Relaxed structures: ZrGeO4

In ZrGeO4, one Zr atom in 4 was replaced by Mn, Fe or Ru. All runs used one cell of 24 atoms, in which the atoms and the lattice relaxed.

Mn substituting for Zr in ZrGeO4 (C2/c), 1 in 4, spin-polarized, relaxed in r2SCAN (VASP):
24
Lattice="-2.3734 -2.4202 -5.3364 2.3734 2.4202 -5.3364 4.802 -4.896 0" pbc="T T T"
O 1.073 -1.65 -9.816
O 3.643 -3.402 -9.729
Ge 2.415 -4.882 -7.985
Zr 4.788 -2.462 -7.996
Ge 2.387 -0.014 -7.913
O 1.448 -1.417 -7.231
O 3.262 -3.612 -7.094
O 5.714 -3.607 -6.232
O 3.863 -1.317 -6.232
O 0.882 -3.699 -6.109
O -0.854 -1.169 -6.109
Zr 2.296 -2.504 -5.356
Zr -2.269 -2.364 -5.356
Ge 4.808 -4.8 -5.304
Ge 4.769 -0.123 -5.304
O 1.328 -0.798 -4.479
O 3.56 -3.942 -4.393
O 6.102 -3.375 -3.504
O 1.265 -3.293 -3.518
O -1.237 -1.575 -3.518
O 3.475 -1.549 -3.504
Mn 2.387 -0.014 -3.078
O 0.953 -1.031 -1.894
O 3.941 -3.732 -1.758

Mn substituting for Zr in ZrGeO4 (C2/c), 1 in 4, spin-polarized, relaxed in PBEsol (VASP) (doubtful: it relaxed to a cell whose proportions differ from the given one's by over 8%):
24
Lattice="-2.3668 -2.4146 -5.3041 2.3668 2.4146 -5.3041 4.7925 -4.8883 0" pbc="T T T"
O 1.068 -1.638 -9.75
O 3.632 -3.41 -9.654
Ge 2.411 -4.873 -7.935
Zr 4.778 -2.459 -7.949
Ge 2.382 -0.015 -7.851
O 1.431 -1.43 -7.182
O 3.264 -3.602 -7.039
O 5.717 -3.61 -6.212
O 3.838 -1.308 -6.212
O 0.896 -3.703 -6.088
O -0.866 -1.156 -6.088
Ge 4.799 -4.793 -5.268
Zr 2.291 -2.498 -5.321
Zr -2.261 -2.36 -5.321
Ge 4.757 -0.125 -5.268
O 3.557 -3.922 -4.35
O 1.328 -0.806 -4.446
O 6.095 -3.38 -3.495
O 1.26 -3.295 -3.506
O -1.231 -1.564 -3.506
O 3.461 -1.538 -3.495
Mn 2.382 -0.015 -3.055
O 0.965 -1.014 -1.878
O 3.924 -3.731 -1.734

Fe substituting for Zr in ZrGeO4 (C2/c), 1 in 4, spin-polarized, relaxed in r2SCAN (VASP):
24
Lattice="-2.4135 -2.4251 -5.3313 2.4135 2.4251 -5.3313 4.8119 -4.8351 0" pbc="T T T"
O 1.108 -1.606 -9.821
O 3.648 -3.344 -9.742
Zr 4.816 -2.414 -7.99
Ge 2.41 0.004 -7.952
Ge 2.402 -4.839 -7.949
O 1.496 -1.345 -7.19
O 3.264 -3.554 -7.1
O 0.876 -3.635 -6.158
O 5.703 -3.534 -6.215
O 3.928 -1.293 -6.215
O -0.884 -1.208 -6.158
Zr -2.328 -2.411 -5.35
Zr 2.321 -2.432 -5.35
Ge 4.817 -4.784 -5.332
Ge 4.815 -0.043 -5.332
O 1.298 -0.812 -4.49
O 3.57 -3.908 -4.411
O 1.263 -3.272 -3.537
O 6.152 -3.301 -3.47
O -1.27 -1.57 -3.537
O 3.48 -1.526 -3.47
Fe 2.41 0.004 -2.886
O 0.91 -1.072 -1.859
O 3.953 -3.698 -1.769

Fe substituting for Zr in ZrGeO4 (C2/c), 1 in 4, spin-polarized, relaxed in PBEsol (VASP) (doubtful: it relaxed to a cell whose proportions differ from the given one's by over 8%):
24
Lattice="-2.4083 -2.4227 -5.3146 2.4083 2.4227 -5.3146 4.7816 -4.8105 0" pbc="T T T"
O 1.102 -1.594 -9.795
O 3.604 -3.357 -9.688
Zr 4.79 -2.397 -7.971
Ge 2.382 -4.819 -7.914
Ge 2.4 0.009 -7.912
O 1.471 -1.357 -7.174
O 3.262 -3.54 -7.063
O 5.694 -3.514 -6.212
O 3.887 -1.279 -6.212
O 0.889 -3.631 -6.142
O -0.906 -1.196 -6.142
Ge 4.78 -4.753 -5.329
Zr -2.319 -2.406 -5.33
Zr 2.302 -2.421 -5.33
Ge 4.8 -0.04 -5.329
O 1.289 -0.812 -4.481
O 3.568 -3.859 -4.373
O 1.254 -3.265 -3.533
O -1.272 -1.563 -3.533
O 6.148 -3.303 -3.448
O 3.433 -1.49 -3.448
Fe 2.4 0.009 -2.899
O 0.92 -1.049 -1.86
O 3.91 -3.675 -1.749

Ru substituting for Zr in ZrGeO4 (C2/c), 1 in 4, spin-polarized, relaxed in r2SCAN (VASP):
24
Lattice="-2.4695 -2.4158 -5.3541 2.4695 2.4158 -5.3541 4.8797 -4.772 0" pbc="T T T"
O 1.271 -1.433 -9.925
O 3.717 -3.259 -9.823
Zr 4.895 -2.371 -8.019
Ru -0.015 -2.401 -7.615
O 3.305 -3.532 -7.15
O 1.617 -1.257 -7.222
O 0.856 -3.502 -6.242
O 5.739 -3.483 -6.227
O -0.886 -1.3 -6.242
O 4.05 -1.259 -6.227
Ge 4.863 -4.745 -5.364
Ge 4.926 0.003 -5.364
Zr 2.461 -2.312 -5.34
Zr 2.448 2.341 -5.34
O 1.169 -0.953 -4.571
O 3.602 -3.899 -4.469
O 1.338 -3.255 -3.579
O -1.368 -1.547 -3.579
O 6.25 -3.308 -3.492
O 3.539 -1.434 -3.492
Ge -0.015 -2.401 -2.836
Ge 4.895 -2.371 -2.718
O 0.823 -1.129 -1.868
O 4.015 -3.626 -1.796

Ru substituting for Zr in ZrGeO4 (C2/c), 1 in 4, spin-polarized, relaxed in PBEsol (VASP) (doubtful: it relaxed to a cell whose proportions differ from the given one's by over 8%):
24
Lattice="-2.4597 -2.4105 -5.3104 2.4597 2.4105 -5.3104 4.8686 -4.7699 0" pbc="T T T"
O 1.274 -1.422 -9.814
O 3.702 -3.271 -9.725
Zr 4.881 -2.372 -7.95
Ru -0.013 -2.398 -7.581
O 3.303 -3.533 -7.079
O 1.603 -1.266 -7.141
O 0.859 -3.499 -6.209
O 5.736 -3.48 -6.189
O -0.885 -1.296 -6.209
O 4.027 -1.264 -6.189
Ge 4.856 -4.743 -5.32
Zr 2.45 -2.321 -5.301
Ge 4.906 -0.001 -5.32
Zr 2.445 2.346 -5.301
O 1.16 -0.963 -4.504
O 3.601 -3.884 -4.415
O 1.342 -3.259 -3.557
O -1.368 -1.537 -3.557
O 6.246 -3.318 -3.484
O 3.517 -1.426 -3.484
Ge -0.013 -2.398 -2.81
Ge 4.881 -2.372 -2.71
O 4 -3.622 -1.769
O 0.832 -1.119 -1.831
